RuPC (Pmm2)

This crystal was built from ReBC (Pmm2; itself made from RuB2 by substitution) by replacing B by P, then replacing Re by Ru.

Method
We optimised the atoms and lattice with plane-wave PBE in Quantum ESPRESSO, keeping the symmetry. For comparison we relaxed it with the machine-learned potential MACE-MPA-0.

Computing times, on virtual CPUs of a shared server
Method | k-points | One run
PBE (Quantum ESPRESSO) | 14×8×7 | 1.7 min on 4 CPUs
revTPSS (VASP) | 14×8×7 | not given
MACE-MPA-0 | n/a | under 1 s on 1 CPU
One run is the wall time to compute the 6-atom cell from scratch, at fixed geometry with those k-points, plus any analysis of its bands, orbitals and charges, which differs between methods.

A machine-learned potential finds that this structure, once disturbed, distorts and gains at least 260 meV per atom. The density of states is a broadened average over interpolated bands, and can be 20% or more from the value at the Fermi level itself. The formation energy's elemental references include diamond-cubic C and orthorhombic P.

Properties
Property | PBE | MACE-MPA-0
Formation energy (eV/atom) | 0.531 | 0.400
Volume per atom (Å³) | 11.78 | 11.34
Density of states at E_F (states/eV per atom) | 0.45 | n/a

It has no band gap in PBE, and the states at the Fermi level are mainly Ru d.

Stability
At 0 K, MACE-MPA-0 finds it unstable, with imaginary vibration at the zone centre (down to 120i cm⁻¹). In PBE it is unstable against its elements.

Structure
The crystal is orthorhombic (Pmm2). Its primitive cell in JSON:
{"lattice_angstrom": [[2.8859, 0.0, 0.0], [0.0, 5.0648, 0.0], [0.0, 0.0, 4.834]], "species": ["P", "P", "C", "C", "Ru", "Ru"], "fractional": [[0.0, 0.7875, 0.4139], [0.0, 0.2125, 0.4139], [0.5, 0.6468, 0.5865], [0.5, 0.3532, 0.5865], [0.0, 0.0, 0.0143], [0.5, 0.5, 0.9849]]}